Tetragonal Cs3RuO4 from first principles

Cs3RuO4 was derived from Cs3OsO4 (I4/mmm) by replacing Os by Ru.

r2SCAN: meta-GGA DFT (VASP), gave the structure
PBEsol: plane-wave DFT (VASP), relaxed for itself
PET-OMat-S: machine-learned potential, relaxed for itself

Computing times, on virtual CPUs of a shared Intel Xeon server
Method | k-points | One run
r2SCAN (VASP) | 8×8×8 | not given
r2SCAN (GPAW) | 8×8×8 | 8.8 min on 8 CPUs
PBEsol (VASP) | 8×8×8 | not given
TM (VASP) | 8×8×8 | not given
SCAN (VASP) | 8×8×8 | not given
PET-OMat-S | n/a | under 1 s on 1 CPU
One run is the wall time to compute the 8-atom cell from scratch, at fixed geometry with those k-points, plus any analysis of its bands, orbitals and charges, which differs between methods.

A machine-learned potential finds that this structure, once disturbed, distorts and gains at least 52 meV per atom. r2SCAN tends to overstate a metal's moments. r2SCAN often misses the gap of magnetic compounds like this one. Bulk Cs3RuO4 was computed with parallel spins. At its relaxed geometry under PBEsol, one antiparallel start ends within 15 meV per magnetic atom, so the true order is left open.

{"space_group": "I4/mmm (No. 139)", "abc_angstrom": [6.838, 6.838, 7.826], "angles": [90, 90, 90], "sites": [["O", "8h", 0.3099, 0.3099, 0], ["Cs", "2a", 0, 0, 0], ["Cs", "4d", 0, 0.5, 0.25], ["Ru", "2b", 0, 0, 0.5]]}

Property | r2SCAN | PBEsol | PET-OMat-S
Formation energy (eV/atom) | −1.384 | −1.291 | n/a
Spin moment per atom (μB) | 0.13 | 0.13 | n/a
Volume per atom (Å³) | 22.87 | 22.01 | 23.96
Bulk modulus (GPa) | n/a | n/a | 29

It has no band gap in r2SCAN, and the states at the Fermi level are mainly Ru d and O p. The hybrid HSE06 in the program VASP has no result, as it failed a test of convergence. PBEsol+DMFT in the program w2dynamics has no result, as its Monte Carlo chains stayed in different states.

At 0 K, PET-OMat-S finds it unstable, with imaginary vibration at the zone centre (down to 92i cm⁻¹).